Computed properties of In4AlP3SbAs (Pm)

This crystal was built from In4AlP3As2 (R3m; itself made from InP by substitution) by replacing 50% of the As by Sb in an ordered pattern.

Method
The geometry is from LDA (VASP, 450 eV cutoff) under symmetry constraints. Single-point runs followed with r2SCAN (VASP). Values from the machine-learned potential PET-MAD-S 1.6 follow a separate relaxation.

Computing times, on virtual CPUs of a shared server
Method | k-points | One run
LDA (VASP) | 5×3×1 | 8.2 min on 2 CPUs
r2SCAN (VASP) | 5×3×1 | 8.1 min on 8 CPUs
PBE0 (VASP) | 3×2×1 | 5.6 min on 12 CPUs
PET-MAD-S 1.6 | n/a | under 1 s on 1 CPU
One run is the wall time to compute the 20-atom cell from scratch, at fixed geometry with those k-points, plus any analysis of its bands, orbitals and charges, which differs between methods.

The formation energy's elemental references include orthorhombic P.

Properties
Method | Band gap (eV) | Formation energy (eV/atom) | Volume per atom (Å³) | Bulk modulus (GPa)
LDA | 0.00 | −0.184 | 26.01 | n/a
PET-MAD-S 1.6 | n/a | −0.337 | 26.84 | 60
r2SCAN | 0.33 | n/a | n/a | n/a

It has no band gap in LDA. The tight-binding model GFN1-xTB has no result, as it failed a test of convergence.

Stability
At 0 K, PET-MAD-S 1.6 finds no imaginary vibration in a supercell of 40 atoms. Its LDA energy of mixing from In4AlP3As2 and In4AlP3Sb2 in the R3m structure is +4 meV/atom.

Structure
The crystal is monoclinic (Pm). Its primitive cell in POSCAR format:
In4AlP3SbAs
1.0
-2.0897 -3.6195 0
-6.2796 3.6255 -0.0014
2.0902 -1.2068 -17.1681
Al P Sb As In
2 6 2 2 8
Direct
0 0.8002 0.4009
0.5 0.2974 0.3893
0.5 0.95 0.3621
0 0.4574 0.3565
0 0.2486 0.7509
0.5 0.7539 0.7509
0.5 0.1517 0.9465
0 0.6457 0.9445
0 0.0498 0.1504
0.5 0.3494 0.5415
0.5 0.5497 0.1487
0 0.8458 0.544
0 0.9942 0.9895
0.5 0.5008 0.9954
0.5 0.8879 0.2148
0 0.4168 0.2087
0 0.1878 0.605
0.5 0.713 0.6042
0.5 0.1018 0.7996
0 0.5981 0.7964